Relaxed structures: ZnGaAlO4

Shear strain was applied to ZnGaAlO4 between [11-20] and [1-100]. The strain is the decrease of the right angle between them, in hundredths of a radian. Indices refer to the conventional cell of the ordered crystal (R3m). Only the atoms relaxed in the strained cells.

ZnGaAlO4 (R3m), +1.12% shear strain between [11-20] and [1-100], relaxed in PBEsol (VASP):
7
Lattice="-1.5466 2.6964 0 -3.1236 -0.0175 0 1.5567 -0.893 8.5666" pbc="T T T"
Al 0.002 0 0.107
O -3.114 1.786 0.991
O -0.013 0 2.985
Ga -3.117 1.786 3.042
O -3.105 1.786 5.035
Zn -0.003 0 5.796
O 0.01 0 7.744

ZnGaAlO4 (R3m), +2.25% shear strain between [11-20] and [1-100], relaxed in PBEsol (VASP):
7
Lattice="-1.5314 2.6875 0 -3.1236 -0.0351 0 1.5516 -0.8841 8.5666" pbc="T T T"
Al 0.004 -0.001 0.107
O -3.105 1.768 0.991
O -0.027 0.001 2.985
Ga -3.11 1.769 3.042
O -3.086 1.768 5.035
Zn -0.005 0 5.796
O 0.02 0.001 7.744

ZnGaAlO4 (R3m), +3.38% shear strain between [11-20] and [1-100], relaxed in PBEsol (VASP):
7
Lattice="-1.5161 2.6787 0 -3.1236 -0.0528 0 1.5466 -0.8753 8.5666" pbc="T T T"
Al 0.005 -0.001 0.108
O -3.096 1.749 0.991
O -0.04 0.001 2.985
Ga -3.104 1.751 3.042
O -3.067 1.749 5.035
Zn -0.007 -0.001 5.795
O 0.029 0.003 7.744
